Relaxed structures: Ti2Ni4ZnAl

A uniaxial stress strained Ti2Ni4ZnAl along [1-100]. Positive strain is tensile. The atoms and the rest of the lattice relaxed, so that the only stress is the imposed one.

Ti2Ni4ZnAl (P-3m1), relaxed in BEEF-vdW (VASP):
{"group": "P-3m1", "cell": {"a": 4.05, "c": 7.607}, "sites": [["Al", "1b", 0, 0, 0.5], ["Ni", "2d", "1/3", "2/3", 0.5862], ["Ni", "2d", "1/3", "2/3", 0.911], ["Ti", "2d", "1/3", "2/3", 0.249], ["Zn", "1a", 0, 0, 0]]}

Ti2Ni4ZnAl (P-3m1), relaxed in HISS (our DFT code):
{"group": "P-3m1", "cell": {"a": 3.972, "c": 7.522}, "sites": [["Al", "1b", 0, 0, 0.5], ["Ni", "2d", "1/3", "2/3", 0.5834], ["Ni", "2d", "1/3", "2/3", 0.9122], ["Ti", "2d", "1/3", "2/3", 0.2487], ["Zn", "1a", 0, 0, 0]]}

Ti2Ni4ZnAl (P-3m1), -1.2% uniaxial strain along [1-100], relaxed in r2SCAN (our DFT code):
{"group": "C2/m", "cell": {"a": 6.83, "b": 4.008, "c": 7.564, "beta": 90.14}, "sites": [["Al", "2c", 0, 0, 0.5], ["Ni", "4i", 0.1657, 0.5, 0.4129], ["Ni", "4i", 0.1657, 0.5, 0.0883], ["Ti", "4i", 0.1675, 0.5, 0.7516], ["Zn", "2a", 0, 0, 0]]}

Ti2Ni4ZnAl (P-3m1), -1.2% uniaxial strain along [1-100], relaxed in PBEsol (our DFT code):
{"group": "C2/m", "cell": {"a": 6.816, "b": 4.001, "c": 7.508, "beta": 90.15}, "sites": [["Al", "2c", 0, 0, 0.5], ["Ni", "4i", 0.1656, 0.5, 0.4132], ["Ni", "4i", 0.1656, 0.5, 0.0887], ["Ti", "4i", 0.1676, 0.5, 0.7522], ["Zn", "2a", 0, 0, 0]]}

Ti2Ni4ZnAl (P-3m1), -1.2% uniaxial strain along [1-100], relaxed in BEEF-vdW (VASP):
{"group": "C2/m", "cell": {"a": 6.931, "b": 4.068, "c": 7.633, "beta": 90.16}, "sites": [["Al", "2c", 0, 0, 0.5], ["Ni", "4i", 0.1656, 0.5, 0.4134], ["Ni", "4i", 0.1657, 0.5, 0.0895], ["Ti", "4i", 0.1677, 0.5, 0.751], ["Zn", "2a", 0, 0, 0]]}

Ti2Ni4ZnAl (P-3m1), -1.2% uniaxial strain along [1-100], relaxed in HISS (our DFT code):
{"group": "C2/m", "cell": {"a": 6.796, "b": 3.99, "c": 7.551, "beta": 90.16}, "sites": [["Al", "2c", 0, 0, 0.5], ["Ni", "4i", 0.1657, 0.5, 0.0883], ["Ni", "4i", 0.1658, 0.5, 0.4162], ["Ti", "4i", 0.1669, 0.5, 0.7513], ["Zn", "2a", 0, 0, 0]]}

Ti2Ni4ZnAl (P-3m1), -1.2% uniaxial strain along [1-100], relaxed in HSE06 (our DFT code):
{"group": "C2/m", "cell": {"a": 6.832, "b": 4.014, "c": 7.561, "beta": 90.18}, "sites": [["Al", "2c", 0, 0, 0.5], ["Ni", "4i", 0.1656, 0.5, 0.0888], ["Ni", "4i", 0.1657, 0.5, 0.4156], ["Ti", "4i", 0.1671, 0.5, 0.7516], ["Zn", "2a", 0, 0, 0]]}

Ti2Ni4ZnAl (P-3m1), -2.4% uniaxial strain along [1-100], relaxed in r2SCAN (our DFT code):
{"group": "C2/m", "cell": {"a": 6.747, "b": 4.024, "c": 7.598, "beta": 90.27}, "sites": [["Al", "2c", 0, 0, 0.5], ["Ni", "4i", 0.1646, 0.5, 0.4125], ["Ni", "4i", 0.1647, 0.5, 0.089], ["Ti", "4i", 0.1686, 0.5, 0.7517], ["Zn", "2a", 0, 0, 0]]}

Ti2Ni4ZnAl (P-3m1), -2.4% uniaxial strain along [1-100], relaxed in PBEsol (our DFT code):
{"group": "C2/m", "cell": {"a": 6.733, "b": 4.016, "c": 7.541, "beta": 90.3}, "sites": [["Al", "2c", 0, 0, 0.5], ["Ni", "4i", 0.1645, 0.5, 0.4128], ["Ni", "4i", 0.1645, 0.5, 0.0893], ["Ti", "4i", 0.1688, 0.5, 0.7523], ["Zn", "2a", 0, 0, 0]]}

Ti2Ni4ZnAl (P-3m1), -2.4% uniaxial strain along [1-100], relaxed in BEEF-vdW (VASP):
{"group": "C2/m", "cell": {"a": 6.846, "b": 4.085, "c": 7.665, "beta": 90.3}, "sites": [["Al", "2c", 0, 0, 0.5], ["Ni", "4i", 0.1645, 0.5, 0.413], ["Ni", "4i", 0.1646, 0.5, 0.0901], ["Ti", "4i", 0.169, 0.5, 0.751], ["Zn", "2a", 0, 0, 0]]}

Ti2Ni4ZnAl (P-3m1), -2.4% uniaxial strain along [1-100], relaxed in HISS (our DFT code):
{"group": "C2/m", "cell": {"a": 6.714, "b": 4.009, "c": 7.581, "beta": 90.4}, "sites": [["Al", "2c", 0, 0, 0.5], ["Ni", "4i", 0.1648, 0.5, 0.4159], ["Ni", "4i", 0.1649, 0.5, 0.0891], ["Ti", "4i", 0.1675, 0.5, 0.7514], ["Zn", "2a", 0, 0, 0]]}

Ti2Ni4ZnAl (P-3m1), -2.4% uniaxial strain along [1-100], relaxed in HSE06 (our DFT code):
{"group": "C2/m", "cell": {"a": 6.749, "b": 4.032, "c": 7.594, "beta": 90.39}, "sites": [["Al", "2c", 0, 0, 0.5], ["Ni", "4i", 0.1646, 0.5, 0.0894], ["Ni", "4i", 0.1647, 0.5, 0.4151], ["Ti", "4i", 0.1678, 0.5, 0.7514], ["Zn", "2a", 0, 0, 0]]}

Ti2Ni4ZnAl (P-3m1), -3.6% uniaxial strain along [1-100], relaxed in r2SCAN (our DFT code):
{"group": "C2/m", "cell": {"a": 6.664, "b": 4.037, "c": 7.638, "beta": 90.38}, "sites": [["Al", "2c", 0, 0, 0.5], ["Ni", "4i", 0.1636, 0.5, 0.4121], ["Ni", "4i", 0.1636, 0.5, 0.0898], ["Ti", "4i", 0.1699, 0.5, 0.7518], ["Zn", "2a", 0, 0, 0]]}

Ti2Ni4ZnAl (P-3m1), -3.6% uniaxial strain along [1-100], relaxed in PBEsol (our DFT code):
{"group": "C2/m", "cell": {"a": 6.65, "b": 4.031, "c": 7.579, "beta": 90.41}, "sites": [["Al", "2c", 0, 0, 0.5], ["Ni", "4i", 0.1634, 0.5, 0.4124], ["Ni", "4i", 0.1634, 0.5, 0.0901], ["Ti", "4i", 0.1701, 0.5, 0.7524], ["Zn", "2a", 0, 0, 0]]}

Ti2Ni4ZnAl (P-3m1), -3.6% uniaxial strain along [1-100], relaxed in BEEF-vdW (VASP):
{"group": "C2/m", "cell": {"a": 6.762, "b": 4.101, "c": 7.703, "beta": 90.42}, "sites": [["Al", "2c", 0, 0, 0.5], ["Ni", "4i", 0.1635, 0.5, 0.4126], ["Ni", "4i", 0.1635, 0.5, 0.091], ["Ti", "4i", 0.1705, 0.5, 0.751], ["Zn", "2a", 0, 0, 0]]}

Ti2Ni4ZnAl (P-3m1), -3.6% uniaxial strain along [1-100], relaxed in HISS (our DFT code):
{"group": "C2/m", "cell": {"a": 6.631, "b": 4.024, "c": 7.617, "beta": 90.57}, "sites": [["Al", "2c", 0, 0, 0.5], ["Ni", "4i", 0.1639, 0.5, 0.4153], ["Ni", "4i", 0.1641, 0.5, 0.09], ["Ti", "4i", 0.1682, 0.5, 0.7513], ["Zn", "2a", 0, 0, 0]]}

Ti2Ni4ZnAl (P-3m1), -3.6% uniaxial strain along [1-100], relaxed in HSE06 (our DFT code):
{"group": "C2/m", "cell": {"a": 6.666, "b": 4.045, "c": 7.633, "beta": 90.55}, "sites": [["Al", "2c", 0, 0, 0.5], ["Ni", "4i", 0.1637, 0.5, 0.4146], ["Ni", "4i", 0.1637, 0.5, 0.0903], ["Ti", "4i", 0.1687, 0.5, 0.7512], ["Zn", "2a", 0, 0, 0]]}

Ti2Ni4ZnAl (P-3m1), -3.6% uniaxial strain along [1-100], other dimensions held, relaxed in r2SCAN (our DFT code):
{"group": "C2/m", "cell": {"a": 6.664, "b": 3.991, "c": 7.536, "beta": 90.0}, "sites": [["Al", "2c", 0, 0, 0.5], ["Ni", "4i", 0.1641, 0.5, 0.0894], ["Ni", "4i", 0.1649, 0.5, 0.4122], ["Ti", "4i", 0.169, 0.5, 0.7519], ["Zn", "2a", 0, 0, 0]]}

Ti2Ni4ZnAl (P-3m1), -3.6% uniaxial strain along [1-100], other dimensions held, relaxed in PBEsol (our DFT code):
{"group": "C2/m", "cell": {"a": 6.65, "b": 3.983, "c": 7.482, "beta": 90.0}, "sites": [["Al", "2c", 0, 0, 0.5], ["Ni", "4i", 0.1639, 0.5, 0.0897], ["Ni", "4i", 0.1648, 0.5, 0.4124], ["Ti", "4i", 0.1692, 0.5, 0.7524], ["Zn", "2a", 0, 0, 0]]}

Ti2Ni4ZnAl (P-3m1), -3.6% uniaxial strain along [1-100], other dimensions held, relaxed in BEEF-vdW (VASP):
{"group": "C2/m", "cell": {"a": 6.762, "b": 4.05, "c": 7.607, "beta": 90.0}, "sites": [["Al", "2c", 0, 0, 0.5], ["Ni", "4i", 0.1639, 0.5, 0.0905], ["Ni", "4i", 0.1648, 0.5, 0.4126], ["Ti", "4i", 0.1694, 0.5, 0.7512], ["Zn", "2a", 0, 0, 0]]}

Ti2Ni4ZnAl (P-3m1), -3.6% uniaxial strain along [1-100], other dimensions held, relaxed in HISS (our DFT code):
{"group": "C2/m", "cell": {"a": 6.631, "b": 3.972, "c": 7.522, "beta": 90.0}, "sites": [["Al", "2c", 0, 0, 0.5], ["Ni", "4i", 0.1639, 0.5, 0.0896], ["Ni", "4i", 0.1654, 0.5, 0.4152], ["Ti", "4i", 0.1676, 0.5, 0.7517], ["Zn", "2a", 0, 0, 0]]}

Ti2Ni4ZnAl (P-3m1), -3.6% uniaxial strain along [1-100], other dimensions held, relaxed in HSE06 (our DFT code):
{"group": "C2/m", "cell": {"a": 6.666, "b": 3.992, "c": 7.536, "beta": 90.0}, "sites": [["Al", "2c", 0, 0, 0.5], ["Ni", "4i", 0.1637, 0.5, 0.0899], ["Ni", "4i", 0.1653, 0.5, 0.4145], ["Ti", "4i", 0.168, 0.5, 0.7517], ["Zn", "2a", 0, 0, 0]]}
